Relaxed structures: ZrIr2Cu

Superlattices of ZrIr2Cu and TiIr2Cu were built with (001) interfaces. Each has n planes of Zr and then n of Ti, and n was varied. Each stands free: its atoms and lattice relaxed, so the two kinds of layer share one in-plane lattice. The two pure crystals are given unstrained, in the same structure.

ZrIr2Cu (P4/mmm), relaxed in PBEsol (VASP):
{"group": "P4/mmm", "cell": {"a": 3.962, "c": 3.772}, "sites": [["Cu", "1c", 0.5, 0.5, 0], ["Ir", "2e", 0, 0.5, 0.5], ["Zr", "1a", 0, 0, 0]]}

ZrTiIr4Cu2 (P4/mmm), 1 + 1 superlattice, relaxed in PBEsol (VASP):
{"group": "P4/mmm", "cell": {"a": 3.925, "c": 7.35}, "sites": [["Cu", "1c", 0.5, 0.5, 0], ["Cu", "1d", 0.5, 0.5, 0.5], ["Ir", "4i", 0, 0.5, 0.2383], ["Ti", "1a", 0, 0, 0], ["Zr", "1b", 0, 0, 0.5]]}

ZrTiIr4Cu2 (P4/mmm), 2 + 2 superlattice, relaxed in r2SCAN (VASP):
{"group": "P4/mmm", "cell": {"a": 3.968, "c": 14.65}, "sites": [["Cu", "2h", 0.5, 0.5, 0.1197], ["Cu", "2h", 0.5, 0.5, 0.3695], ["Ir", "2e", 0, 0.5, 0.5], ["Ir", "2f", 0, 0.5, 0], ["Ir", "4i", 0, 0.5, 0.239], ["Ti", "2g", 0, 0, 0.1207], ["Zr", "2g", 0, 0, 0.3705]]}

ZrTiIr4Cu2 (P4/mmm), 2 + 2 superlattice, relaxed in PBEsol (VASP):
{"group": "P4/mmm", "cell": {"a": 3.932, "c": 14.655}, "sites": [["Cu", "2h", 0.5, 0.5, 0.1198], ["Cu", "2h", 0.5, 0.5, 0.3697], ["Ir", "2e", 0, 0.5, 0.5], ["Ir", "2f", 0, 0.5, 0], ["Ir", "4i", 0, 0.5, 0.2393], ["Ti", "2g", 0, 0, 0.1207], ["Zr", "2g", 0, 0, 0.3706]]}

TiIr2Cu (P4/mmm), relaxed in PBEsol (VASP):
{"group": "P4/mmm", "cell": {"a": 3.879, "c": 3.595}, "sites": [["Cu", "1c", 0.5, 0.5, 0], ["Ir", "2e", 0, 0.5, 0.5], ["Ti", "1a", 0, 0, 0]]}
